Relaxed structures: MnSeO3

Films of MnSeO3 with (100) faces were cut to different thicknesses. Each has the bulk's composition, and bare surfaces. The in-plane lattice was held at the bulk's, and all atoms relaxed.

MnSeO3 (Pnma), spin-polarized, not the ground state, relaxed in r2SCAN (VASP):
{"group": "Pnma", "cell": {"a": 6.09, "b": 7.845, "c": 5.152}, "sites": [["Mn", "4b", 0, 0, 0.5], ["O", "4c", 0.0751, 0.25, 0.6883], ["O", "8d", 0.1813, 0.0818, 0.1328], ["Se", "4c", 0.0241, 0.25, 0.0177]]}

MnSeO3 (Pnma), spin-polarized, not the ground state, relaxed in PBEsol (Quantum ESPRESSO):
{"group": "Pnma", "cell": {"a": 6.016, "b": 7.759, "c": 5.144}, "sites": [["Mn", "4b", 0, 0, 0.5], ["O", "4c", 0.0755, 0.25, 0.6862], ["O", "8d", 0.1818, 0.0799, 0.1353], ["Se", "4c", 0.0198, 0.25, 0.0172]]}

The (100) surface of MnSeO3 (Pnma), 6.0 Å film, spin-polarized, not the ground state, relaxed in r2SCAN (VASP):
20
Lattice="7.8446 0 0 0 5.1513 0 0 0 18.1853" pbc="T T F"
O 0.641 1.728 6.639
O 3.281 1.728 6.639
O 1.961 4.134 7.051
Se 1.961 2.432 7.479
Se 5.883 2.718 7.492
Mn 0.155 0.052 7.73
Mn 3.767 0.052 7.73
O 5.883 1.051 7.868
O 4.593 3.355 8.48
O 7.174 3.355 8.48
O 0.671 0.78 9.706
O 3.251 0.78 9.706
O 1.961 3.626 10.317
Mn 4.077 2.628 10.455
Mn 7.69 2.628 10.455
Se 1.961 0.142 10.693
Se 5.883 5.007 10.706
O 5.883 1.558 11.135
O 4.564 4.304 11.546
O 7.203 4.304 11.546

The (100) surface of MnSeO3 (Pnma), 6.0 Å film, spin-polarized, not the ground state, relaxed in PBEsol (Quantum ESPRESSO):
20
Lattice="7.7596 0 0 0 5.1445 0 0 0 18.1853" pbc="T T F"
O 0.617 1.703 6.673
O 3.263 1.703 6.673
O 1.94 4.131 7.051
Se 1.94 2.428 7.517
Se 5.82 2.708 7.49
Mn 0.168 0.052 7.756
Mn 3.712 0.052 7.756
O 5.82 1.047 7.905
O 4.528 3.377 8.487
O 7.111 3.377 8.487
O 0.648 0.805 9.698
O 3.232 0.805 9.698
O 1.94 3.62 10.281
Mn 4.048 2.624 10.429
Mn 7.592 2.624 10.429
Se 1.94 0.136 10.695
Se 5.82 5.001 10.669
O 5.82 1.559 11.134
O 4.497 4.275 11.512
O 7.142 4.275 11.512

The (100) surface of MnSeO3 (Pnma), 9.0 Å film, spin-polarized, not the ground state, relaxed in r2SCAN (VASP):
30
Lattice="7.8446 0 0 0 5.1513 0 0 0 21.1895" pbc="T T F"
O 0.634 1.685 6.594
O 3.289 1.685 6.594
O 1.961 4.075 6.988
Se 1.961 2.373 7.432
Se 5.883 2.673 7.59
Mn 0.149 5.127 7.636
Mn 3.773 5.127 7.636
O 5.883 0.982 7.883
O 4.58 3.297 8.567
O 7.187 3.297 8.567
O 0.655 0.691 9.589
O 3.268 0.691 9.589
O 1.961 3.553 10.201
Se 1.961 0.086 10.561
Mn 0 2.576 10.595
Mn 3.922 2.576 10.595
Se 5.883 5.065 10.629
O 5.883 1.598 10.989
O 4.577 4.46 11.601
O 7.19 4.46 11.601
O 0.658 1.854 12.623
O 3.264 1.854 12.623
O 1.961 4.17 13.306
Mn 4.072 0.025 13.553
Mn 7.695 0.025 13.553
Se 1.961 2.478 13.6
Se 5.883 2.778 13.757
O 5.883 1.076 14.202
O 4.556 3.466 14.596
O 7.211 3.466 14.596

The (100) surface of MnSeO3 (Pnma), 9.0 Å film, spin-polarized, not the ground state, relaxed in PBEsol (Quantum ESPRESSO):
30
Lattice="7.7596 0 0 0 5.1445 0 0 0 21.1895" pbc="T T F"
O 0.609 1.642 6.657
O 3.27 1.642 6.657
O 1.94 4.054 7.019
Se 1.94 2.352 7.499
Se 5.82 2.653 7.611
Mn 0.16 5.102 7.692
Mn 3.72 5.102 7.692
O 5.82 0.964 7.939
O 4.516 3.308 8.597
O 7.124 3.308 8.597
O 0.635 0.706 9.606
O 3.245 0.706 9.606
O 1.94 3.541 10.202
Se 1.94 0.082 10.599
Mn 0 2.572 10.595
Mn 3.88 2.572 10.595
Se 5.82 5.062 10.59
O 5.82 1.604 10.987
O 4.515 4.439 11.583
O 7.124 4.439 11.583
O 0.636 1.836 12.592
O 3.244 1.836 12.592
O 1.94 4.18 13.251
Mn 4.04 0.042 13.498
Mn 7.6 0.042 13.498
Se 1.94 2.492 13.579
Se 5.82 2.792 13.691
O 5.82 1.09 14.17
O 4.489 3.503 14.532
O 7.15 3.503 14.532

The (100) surface of MnSeO3 (Pnma), 12.0 Å film, spin-polarized, not the ground state, relaxed in r2SCAN (VASP):
40
Lattice="7.8446 0 0 0 5.1513 0 0 0 24.1937" pbc="T T F"
O 0.632 1.705 6.575
O 3.29 1.705 6.575
O 1.961 4.095 6.967
Se 1.961 2.395 7.411
Mn 0.147 0 7.624
Mn 3.776 0 7.624
Se 5.883 2.689 7.563
O 5.883 1.004 7.881
O 4.583 3.326 8.537
O 7.184 3.326 8.537
O 0.646 0.709 9.57
O 3.276 0.709 9.57
O 1.961 3.589 10.162
Se 1.961 0.118 10.538
Mn 3.932 2.624 10.523
Mn 7.835 2.624 10.523
Se 5.883 5.089 10.725
O 5.883 1.647 10.986
O 4.567 4.504 11.691
O 7.2 4.504 11.691
O 0.645 1.929 12.503
O 3.277 1.929 12.503
O 1.961 4.223 13.207
Se 1.961 2.513 13.469
Mn 0.01 0.049 13.671
Mn 3.913 0.049 13.671
Se 5.883 2.694 13.656
O 5.883 1.013 14.032
O 4.568 3.285 14.624
O 7.198 3.285 14.624
O 0.661 0.75 15.656
O 3.261 0.75 15.656
O 1.961 3.58 16.313
Se 1.961 0.113 16.631
Mn 4.069 2.575 16.57
Mn 7.698 2.575 16.57
Se 5.883 4.97 16.783
O 5.883 1.519 17.226
O 4.554 4.28 17.619
O 7.212 4.28 17.619

The (100) surface of MnSeO3 (Pnma), 12.0 Å film, spin-polarized, not the ground state, relaxed in PBEsol (Quantum ESPRESSO):
40
Lattice="7.7596 0 0 0 5.1445 0 0 0 24.1937" pbc="T T F"
O 0.608 1.67 6.652
O 3.272 1.67 6.652
O 1.94 4.082 7.013
Se 1.94 2.381 7.49
Se 5.82 2.674 7.605
Mn 0.157 5.134 7.693
Mn 3.723 5.134 7.693
O 5.82 0.993 7.953
O 4.517 3.342 8.588
O 7.122 3.342 8.588
O 0.626 0.73 9.605
O 3.254 0.73 9.605
O 1.94 3.585 10.183
Mn 3.885 2.628 10.54
Mn 7.754 2.628 10.54
Se 1.94 0.124 10.593
Se 5.82 5.092 10.718
O 5.82 1.665 11.002
O 4.505 4.493 11.703
O 7.135 4.493 11.703
O 0.625 1.921 12.491
O 3.255 1.921 12.491
O 1.94 4.238 13.191
Se 1.94 2.52 13.475
Se 5.82 2.696 13.6
Mn 0.006 0.056 13.654
Mn 3.874 0.056 13.654
O 5.82 1.013 14.011
O 4.506 3.302 14.589
O 7.133 3.302 14.589
O 0.638 0.77 15.606
O 3.242 0.77 15.606
O 1.94 3.565 16.241
Mn 4.037 2.562 16.5
Mn 7.602 2.562 16.5
Se 1.94 0.102 16.589
Se 5.82 4.953 16.703
O 5.82 1.51 17.18
O 4.488 4.242 17.542
O 7.152 4.242 17.542
